Trigonal CsBaSbBr6 from first principles

This crystal was derived from CsCaSbBr6 (P312) by replacing Ca by Ba.

Method
r2SCAN: meta-GGA DFT (our DFT code), gave the structure
HSE06: hybrid DFT (our DFT code), at the r2SCAN geometry
PBEsol: plane-wave DFT (VASP), relaxed for itself

Computing times, on virtual CPUs of a shared AMD EPYC server
Method | k-points | One run
r2SCAN (our DFT code) | 4×4×3 | 52 s on 1 CPU
PBEsol (VASP) | 4×4×3 | not given
SCAN (GPAW) | 4×4×3 | not given
MS-PBEl (VASP) | 4×4×3 | not given
DSH (VASP) | 2×2×2 | not given
HSE06 (our DFT code) | 2×2×2 | 35 s on 1 CPU
One run is the wall time to compute the 9-atom cell from scratch, at fixed geometry with those k-points, plus any analysis of its bands, orbitals and charges, which differs between methods. One run of DSH (VASP) leaves out the run for its permittivity.

Spin-orbit coupling is left out of the properties listed below, though the crystal holds Sb. The formation energy's elemental references include the Br2 molecule.

Structure
The crystal is trigonal (P312). Its primitive cell in fractional coordinates:
a, b, c = 7.941, 7.941, 7.668 Å; α, β, γ = 90°, 90°, 120°
Ba 0.3333 0.6667 0.5
Br 0.3869 0.0377 0.7164
Br 0.9623 0.3492 0.7164
Br 0.6508 0.6131 0.7164
Br 0.9623 0.6131 0.2836
Br 0.6508 0.0377 0.2836
Br 0.3869 0.3492 0.2836
Sb 0.6667 0.3333 0.5
Cs 0 0 0

Properties
Property | r2SCAN | HSE06 | PBEsol
Band gap (eV) | 3.42 | 3.87 | 3.11
Formation energy (eV/atom) | −1.702 | n/a | −1.552
Volume per atom (Å³) | 46.53 | n/a | 44.89
Bulk modulus (GPa) | n/a | n/a | 9
Harmonic-mean electron mass (m_e) | 1.191 | n/a | 1.078
Mean electronic permittivity | 2.97 | n/a | 3.19

In r2SCAN the gap is indirect; the valence edge is mainly Br p; the conduction edge is mainly Sb p and Br p. MS-PBEl in the program VASP disagrees on the harmonic-mean electron mass, giving 1.631 m_e. The hybrid DSH in the program VASP disagrees on the band gap, giving 5.28 eV.

Stability
At 0 K, r2SCAN finds a vibration that is very soft or unstable.